Relaxed structures: Hf4TiS10

One point defect at a time was put into Hf4TiS10: S vacancy (site 3 of 5); Hf vacancy (site 1 of 2). The perfect cell has 45 atoms. Its lattice was held, and the atoms relaxed.

A neutral S vacancy (site 3 of 5) in Hf4TiS10 (P-3m1), 45-atom cell, relaxed in r2SCAN+D3(BJ):
{"group": "P31m", "cell": {"a": 6.221, "c": 29.16}, "sites": [["Hf", "3c", 0, 0.6166, 0.4019], ["Hf", "3c", 0, 0.6665, 0.6008], ["Hf", "3c", 0, 0.6666, 0.1966], ["Hf", "3c", 0, 0.6667, 0.8034], ["S", "1a", 0, 0, 0.1471], ["S", "1a", 0, 0, 0.5509], ["S", "1a", 0, 0, 0.7534], ["S", "1a", 0, 0, 0.9544], ["S", "2b", "1/3", "2/3", 0.1471], ["S", "2b", "1/3", "2/3", 0.3475], ["S", "2b", "1/3", "2/3", 0.5506], ["S", "2b", "1/3", "2/3", 0.7534], ["S", "2b", "1/3", "2/3", 0.9544], ["S", "3c", 0, 0.3014, 0.448], ["S", "3c", 0, 0.3328, 0.2468], ["S", "3c", 0, 0.3333, 0.853], ["S", "3c", 0, "1/3", 0.0457], ["S", "3c", 0, 0.3333, 0.6504], ["Ti", "3c", 0, 0.6667, 0]]}

A neutral S vacancy (site 3 of 5) in Hf4TiS10 (P-3m1), 45-atom cell, relaxed in rVV10:
{"group": "P31m", "cell": {"a": 6.285, "c": 29.086}, "sites": [["Hf", "3c", 0, 0.6172, 0.4015], ["Hf", "3c", 0, 0.6664, 0.6009], ["Hf", "3c", 0, 0.6666, 0.1969], ["Hf", "3c", 0, "2/3", 0.8031], ["S", "1a", 0, 0, 0.1466], ["S", "1a", 0, 0, 0.5502], ["S", "1a", 0, 0, 0.7523], ["S", "1a", 0, 0, 0.9538], ["S", "2b", "1/3", "2/3", 0.1466], ["S", "2b", "1/3", "2/3", 0.3463], ["S", "2b", "1/3", "2/3", 0.5499], ["S", "2b", "1/3", "2/3", 0.7523], ["S", "2b", "1/3", "2/3", 0.9538], ["S", "3c", 0, 0.3019, 0.4485], ["S", "3c", 0, 0.3327, 0.248], ["S", "3c", 0, 0.3333, 0.8535], ["S", "3c", 0, 0.3333, 0.0465], ["S", "3c", 0, 0.3333, 0.6513], ["Ti", "3c", 0, 0.6667, 0]]}

A neutral Hf vacancy (site 1 of 2) in Hf4TiS10 (P-3m1), 45-atom cell, relaxed in r2SCAN+D3(BJ):
44
Lattice="5.3873 3.1103 0 -5.3873 3.1103 0 0 0 29.1598" pbc="T T T"
Ti -5.131 3.184 0.081
S -3.333 2.15 1.336
S 0.244 2.178 1.332
S -1.54 5.282 1.312
S -3.042 4.294 3.995
S -1.334 1.143 4.694
S 0.295 4.689 4.96
Hf 1.872 2.883 5.63
Hf -1.834 3.339 5.822
S -0.262 1.53 6.488
S 1.365 5.077 6.755
S 3.073 1.923 7.459
S 1.523 0.943 10.2
S -0.263 4.054 10.189
S 3.324 4.065 10.187
Hf -2.061 3.022 11.649
Hf 1.529 3.022 11.645
Hf 5.12 3.02 11.642
S -0.265 1.985 13.097
S 3.328 1.987 13.096
S 1.531 5.095 13.097
S 1.694 1.012 16.085
S -0.102 4.122 16.085
S 3.489 4.122 16.085
Hf -1.896 3.086 17.537
Hf 1.695 3.086 17.537
Hf 5.287 3.086 17.537
S -0.098 2.05 18.989
S 3.493 2.05 18.989
S 1.697 5.16 18.989
S -1.729 1.077 21.979
S 1.863 1.077 21.979
S 0.067 4.187 21.979
Hf 0.069 0.041 23.431
Hf -1.726 3.151 23.431
Hf 1.865 3.151 23.431
S -3.52 2.116 24.883
S 0.071 2.115 24.883
S 3.663 2.116 24.883
S -1.543 1.128 27.831
S -3.349 4.232 27.839
S 0.25 4.244 27.833
Ti -1.536 3.177 29.118
Ti 2.045 3.186 29.117

A neutral Hf vacancy (site 1 of 2) in Hf4TiS10 (P-3m1), 45-atom cell, relaxed in rVV10:
44
Lattice="5.4431 3.1426 0 -5.4431 3.1426 0 0 0 29.0863" pbc="T T T"
Ti -5.179 3.195 0.164
S -1.588 5.367 1.339
S -3.388 2.195 1.371
S 0.221 2.227 1.363
S -3.079 4.335 3.969
S -1.341 1.14 4.677
S 0.31 4.727 4.928
Hf 1.889 2.9 5.637
Hf -1.841 3.368 5.805
S -0.262 1.54 6.514
S 1.388 5.126 6.765
S 3.132 1.934 7.469
S 1.55 0.944 10.144
S -0.253 4.087 10.131
S 3.37 4.1 10.128
Hf -2.071 3.045 11.612
Hf 1.557 3.045 11.609
Hf 5.184 3.043 11.602
S -0.256 1.997 13.079
S 3.374 2 13.077
S 1.558 5.139 13.079
S 1.72 1.021 16.015
S -0.094 4.164 16.015
S 3.534 4.164 16.015
Hf -1.907 3.117 17.487
Hf 1.722 3.117 17.487
Hf 5.351 3.117 17.487
S -0.09 2.071 18.958
S 3.538 2.071 18.958
S 1.724 5.214 18.958
S -1.755 1.097 21.895
S 1.874 1.097 21.895
S 0.059 4.239 21.895
Hf 0.062 0.05 23.366
Hf -1.753 3.192 23.368
Hf 1.876 3.192 23.368
S -3.566 2.146 24.839
S 0.063 2.146 24.839
S 3.692 2.146 24.839
S -1.594 1.164 27.745
S -3.417 4.292 27.758
S 0.224 4.313 27.757
Ti -1.54 3.188 29.021
Ti 2.057 3.189 29.017
